Relaxed structures: Ga3Te2Se

Biaxial strain was applied to a sheet of Ga3Te2Se in its plane. Positive strain is tensile. Only the atoms relaxed in the strained cells.

A sheet of Ga3Te2Se, relaxed in PBE (GPAW):
12
Lattice="4.0398 0 0 -2.0199 11.7342 0 0 0 18.3878" pbc="T T F"
Se 0 6.383 6.654
Te 2.02 2.782 7.229
Te 2.02 9.953 7.22
Ga 2.02 7.348 7.873
Ga 0 4.342 8.072
Ga 0 10.566 8.896
Ga 2.02 1.239 9.477
Ga 2.02 7.414 10.342
Ga 0 4.273 10.527
Se 0 1.811 10.936
Te 0 9.004 11.124
Te 2.02 5.288 11.978

A sheet of Ga3Te2Se, relaxed in LDA (CP2K):
12
Lattice="3.9406 0 0 -1.9703 11.4262 0 0 0 18.3878" pbc="T T F"
Se 0 6.216 6.698
Te 1.97 2.698 7.272
Te 1.97 9.706 7.254
Ga 1.97 7.152 7.897
Ga 0 4.237 8.102
Ga 0 10.298 8.905
Ga 1.97 1.202 9.48
Ga 1.97 7.21 10.304
Ga 0 4.161 10.495
Se 0 1.757 10.907
Te 0 8.773 11.084
Te 1.97 5.146 11.928

A sheet of Ga3Te2Se, +1.5% biaxial strain in its plane, relaxed in PBE (GPAW):
12
Lattice="4.1004 0 0 -2.0502 11.9102 0 0 0 18.3878" pbc="T T F"
Se 0 6.494 6.69
Te 2.05 2.858 7.232
Te 2.05 10.089 7.258
Ga 2.05 7.466 7.888
Ga 0 4.413 8.061
Ga 0 10.725 8.912
Ga 2.05 1.263 9.458
Ga 2.05 7.525 10.354
Ga 0 4.321 10.513
Se 0 1.849 10.9
Te 0 9.109 11.121
Te 2.05 5.35 11.94

A sheet of Ga3Te2Se, +1.5% biaxial strain in its plane, relaxed in LDA (CP2K):
12
Lattice="3.9998 0 0 -1.9999 11.5977 0 0 0 18.3878" pbc="T T F"
Se 0 6.326 6.732
Te 2 2.775 7.276
Te 2 9.837 7.291
Ga 2 7.266 7.911
Ga 0 4.309 8.093
Ga 0 10.453 8.92
Ga 2 1.224 9.461
Ga 2 7.317 10.315
Ga 0 4.208 10.483
Se 0 1.793 10.871
Te 0 8.873 11.08
Te 2 5.206 11.891

A sheet of Ga3Te2Se, +3% biaxial strain in its plane, relaxed in PBE (GPAW):
12
Lattice="4.161 0 0 -2.0805 12.0862 0 0 0 18.3878" pbc="T T F"
Se 0 6.604 6.727
Te 2.081 2.933 7.234
Te 2.081 10.227 7.293
Ga 2.081 7.585 7.902
Ga 0 4.483 8.051
Ga 0 10.883 8.928
Ga 2.081 1.287 9.44
Ga 2.081 7.635 10.367
Ga 0 4.369 10.499
Se 0 1.886 10.866
Te 0 9.213 11.119
Te 2.081 5.412 11.901

A sheet of Ga3Te2Se, +3% biaxial strain in its plane, relaxed in LDA (CP2K):
12
Lattice="4.0589 0 0 -2.0295 11.7691 0 0 0 18.3878" pbc="T T F"
Se 0 6.435 6.768
Te 2.029 2.851 7.276
Te 2.029 9.969 7.33
Ga 2.029 7.381 7.928
Ga 0 4.379 8.082
Ga 0 10.608 8.94
Ga 2.029 1.248 9.439
Ga 2.029 7.422 10.328
Ga 0 4.255 10.467
Se 0 1.83 10.833
Te 0 8.973 11.08
Te 2.029 5.264 11.854

A sheet of Ga3Te2Se, +4.5% biaxial strain in its plane, relaxed in PBE (GPAW):
12
Lattice="4.2216 0 0 -2.1108 12.2622 0 0 0 18.3878" pbc="T T F"
Se 0 6.713 6.764
Te 2.111 3.009 7.237
Te 2.111 10.366 7.327
Ga 2.111 7.705 7.916
Ga 0 4.554 8.041
Ga 0 11.041 8.942
Ga 2.111 1.314 9.423
Ga 2.111 7.743 10.378
Ga 0 4.415 10.486
Se 0 1.923 10.834
Te 0 9.316 11.116
Te 2.111 5.474 11.863

A sheet of Ga3Te2Se, +4.5% biaxial strain in its plane, relaxed in LDA (CP2K):
12
Lattice="4.118 0 0 -2.059 11.9405 0 0 0 18.3878" pbc="T T F"
Se 0 6.543 6.803
Te 2.059 2.927 7.28
Te 2.059 10.104 7.366
Ga 2.059 7.498 7.941
Ga 0 4.449 8.072
Ga 0 10.762 8.957
Ga 2.059 1.273 9.422
Ga 2.059 7.526 10.339
Ga 0 4.302 10.453
Se 0 1.867 10.8
Te 0 9.071 11.077
Te 2.059 5.323 11.816
